Relaxed structures: BaSrO2

In BaSrO2, a fraction x of the Sr atoms was replaced by Ca. Every composition used one cell of 12 atoms with 3 of these sites, and the atoms and the lattice relaxed.

Ba3Sr2CaO6 (P-62m), relaxed in PBEsol (VASP):
{"group": "P-62m", "cell": {"a": 6.23, "c": 6.306}, "sites": [["Ba", "3f", 0, 0.6679, 0], ["Ca", "1b", 0, 0, 0.5], ["O", "6i", 0, 0.3217, 0.2651], ["Sr", "2d", "1/3", "2/3", 0.5]]}

Ba3SrCa2O6 (P-62m), relaxed in PBEsol (VASP):
{"group": "P-62m", "cell": {"a": 6.16, "c": 6.254}, "sites": [["Ba", "3f", 0, 0.6664, 0], ["Ca", "2d", "1/3", "2/3", 0.5], ["O", "6i", 0, 0.3455, 0.2689], ["Sr", "1b", 0, 0, 0.5]]}

BaCaO2 (P-6m2), relaxed in r2SCAN (VASP):
{"group": "P-6m2", "cell": {"a": 3.544, "c": 6.275}, "sites": [["Ba", "1a", 0, 0, 0], ["Ca", "1d", "1/3", "2/3", 0.5], ["O", "2i", "2/3", "1/3", 0.2727]]}

BaCaO2 (P-6m2), relaxed in PBEsol (VASP):
{"group": "P-6m2", "cell": {"a": 3.514, "c": 6.209}, "sites": [["Ba", "1a", 0, 0, 0], ["Ca", "1d", "1/3", "2/3", 0.5], ["O", "2i", "2/3", "1/3", 0.2725]]}
